Computed properties of VWTa2C4 (R-3m)

This crystal was derived from NbWTi2C4 (R-3m; itself made from WTi3C4 by substitution) by replacing Nb by V, then replacing Ti by Ta.

Structure relaxed by r2SCAN in the program VASP. Relaxed separately: the machine-learned potential MACE-MPA-0.

Computing times, on virtual CPUs of a shared Intel Xeon server
Method | k-points | One run
r2SCAN (VASP) | 14×14×4 | not given
SCAN (VASP) | 14×14×4 | not given
OFR2 (VASP) | 14×14×4 | not given
MACE-MPA-0 | n/a | under 1 s on 1 CPU
PBEsol+DMFT (w2dynamics) | 12×12×12 | 12 min on 8 CPUs
One run is the wall time to compute the 8-atom cell from scratch, at fixed geometry with those k-points, plus any analysis of its bands, orbitals and charges, which differs between methods. DMFT's k-points and times are for primitive cells, which can have fewer atoms, and one run covers its bands and all the iterations of its loop.

A machine-learned potential finds that this structure, once disturbed, distorts and gains at least 7 meV per atom. The formation energy's elemental references include diamond-cubic C. Optical values are for the mean permittivity over polarisations, from direct transitions, broadened by 0.1 eV or more, and lack excitons, local fields and phonons. They have a k-mesh of their own (20×20×6), which can leave them a few per cent off. Free electrons have Gaussian fillings of 0.2 eV here, and an assumed damping of 0.1 eV. In tests on known metals, the reflectance of orange or red light was typically 5 points off, but up to 30 in coloured ones such as copper and gold. In tests on known crystals, the index and extinction at 193 nm were typically 0.1 off, and at times 0.6. The density of states is a broadened average over interpolated bands, and can be 20% or more from the value at the Fermi level itself.

The crystal is trigonal (R-3m). Its primitive cell in fractional coordinates:
a, b, c = 3.104, 3.104, 10.183 Å; α, β, γ = 98.77°, 98.77°, 60°
C 0.8725 0.8725 0.6174
C 0.6246 0.6246 0.8737
C 0.3754 0.3754 0.1263
C 0.1275 0.1275 0.3826
Ta 0.7526 0.7526 0.2579
Ta 0.2474 0.2474 0.7421
V 0.5 0.5 0.5
W 0 0 0

Property | Method and value
Formation energy (eV/atom) | r2SCAN gives −0.435, MACE-MPA-0 gives −0.370
Volume per atom (Å³) | r2SCAN gives 10.45, MACE-MPA-0 gives 10.49
Reflectance at 589 nm (%) | r2SCAN gives 53.8
Refractive index at 589 nm | r2SCAN gives 2.33
Extinction coefficient at 193 nm | r2SCAN gives 2.31
Bulk modulus (GPa) | MACE-MPA-0 gives 347
Density of states at E_F (states/eV per atom) | r2SCAN gives 0.35

It has no band gap in r2SCAN, and the states at the Fermi level are mainly V d, Ta d and W d. Dynamical mean-field theory (PBEsol+DMFT in w2dynamics; U = 4.9 eV and J = 0.64 eV on V d) describes the paramagnet at 600 K. Such results depend on U and J. The paramagnet is a Fermi liquid. It has a mass enhancement of 1.1 and no large unscreened d moment.

At 0 K, MACE-MPA-0 finds it unstable, with imaginary vibration at the zone centre (down to 36i cm⁻¹).